Relaxed structures: Al6PAs3Sb2

In Al6PAs3Sb2, one As atom in 9 (site 3 of 3) was replaced by Se or Te. All runs used one cell of 36 atoms, in which the atoms and the lattice relaxed.

Al6PAs3Sb2 (P1), relaxed in PBE (VASP):
36
Lattice="-1.899 4.1391 8.077 -9.0049 6.2089 0.0035 -9.0056 -6.2099 0.0041" pbc="T T T"
Al -9.064 -2.07 0.187
Al -9.064 2.069 0.186
Al -9.064 6.209 0.186
As -7.678 -4.14 0.425
As -7.678 -0.001 0.425
As -7.678 4.139 0.425
Al -12.19 -0.001 1.472
Al -3.185 2.07 1.469
Al -12.19 4.139 1.472
P -10.895 -2.071 1.742
P -1.889 0 1.738
P -10.895 2.069 1.741
Al -6.566 -0.001 2.661
Al -15.571 2.069 2.665
Al -6.566 4.139 2.661
As -14.191 -0.001 2.959
As -5.186 2.069 2.955
As -14.191 4.138 2.958
Al -9.829 -2.07 3.894
Al -9.829 2.069 3.894
Al -9.829 6.209 3.894
As -8.471 -0.001 4.29
As -17.477 2.069 4.294
As -8.471 4.139 4.29
Al -13.338 -0.001 5.267
Al -4.333 2.07 5.263
Al -13.338 4.139 5.267
Sb -11.775 -2.071 5.716
Sb -11.775 2.069 5.716
Sb -11.775 6.209 5.716
Al -7.813 -0.001 6.721
Al -16.818 2.068 6.725
Al -7.812 4.139 6.721
Sb -6.224 2.069 7.118
Sb -15.229 4.138 7.122
Sb -6.224 6.208 7.118

Se substituting for As (site 3 of 3) in Al6PAs3Sb2 (P1), 1 in 9, relaxed in PBE (VASP):
36
Lattice="-1.8915 4.1366 8.1091 -8.9803 6.1958 0.0058 -8.9968 -6.2198 0.0049" pbc="T T T"
Al -9.055 -2.07 0.193
Al -9.051 2.049 0.201
Al -9.043 6.195 0.199
As -7.682 -4.148 0.42
As -7.664 -0.012 0.433
As -7.676 4.123 0.449
Al -12.168 -0.007 1.479
Al -3.181 2.072 1.471
Al -12.159 4.117 1.478
P -10.885 -2.087 1.747
P -1.893 0 1.742
P -10.877 2.055 1.752
Al -15.479 2.05 2.596
Al -6.553 -0.007 2.661
Al -6.544 4.125 2.67
As -14.165 -0.027 2.979
As -5.173 2.059 2.962
As -14.156 4.122 2.978
Al -9.858 -2.001 3.895
Al -9.81 2.061 3.899
Al -9.847 6.116 3.896
As -8.439 -0.005 4.305
Se -17.439 2.044 4.3
As -8.431 4.118 4.315
Al -13.3 -0.011 5.288
Al -4.34 2.063 5.277
Al -13.296 4.118 5.288
Sb -11.754 -2.101 5.749
Sb -11.735 2.052 5.744
Sb -11.743 6.202 5.751
Al -7.81 0 6.746
Al -16.767 2.052 6.845
Al -7.806 4.126 6.756
Sb -15.189 4.134 7.15
Sb -6.196 6.183 7.142
Sb -6.21 2.06 7.155

Te substituting for As (site 3 of 3) in Al6PAs3Sb2 (P1), 1 in 9, relaxed in PBE (VASP):
36
Lattice="-1.8932 4.1602 8.1173 -9.0136 6.2314 -0.0002 -9.0356 -6.2633 0.0018" pbc="T T T"
Al -9.085 -2.088 0.184
Al -9.085 2.052 0.195
Al -9.071 6.24 0.185
As -7.71 -4.176 0.39
As -7.7 -0.018 0.427
As -7.732 4.146 0.479
Al -12.192 -0.005 1.473
Al -3.177 2.076 1.484
Al -12.189 4.138 1.454
P -10.939 -2.1 1.715
P -1.904 -0.012 1.723
P -10.914 2.065 1.748
Al -15.422 2.059 2.497
Al -6.571 -0.008 2.651
Al -6.565 4.148 2.685
As -14.194 -0.051 2.966
As -5.194 2.068 2.955
As -14.184 4.161 2.957
Al -9.969 -1.913 3.879
Al -9.848 2.072 3.9
Al -9.955 6.042 3.891
As -8.469 0.016 4.296
Te -17.493 2.048 4.32
As -8.46 4.114 4.328
Al -13.367 -0.001 5.293
Al -4.359 2.074 5.271
Al -13.361 4.123 5.285
Sb -11.785 2.059 5.742
Sb -11.838 -2.107 5.757
Sb -11.826 6.22 5.763
Al -7.836 0 6.734
Al -7.834 4.144 6.769
Al -16.782 2.053 6.998
Sb -6.237 2.066 7.15
Sb -15.241 4.172 7.164
Sb -6.208 6.197 7.171
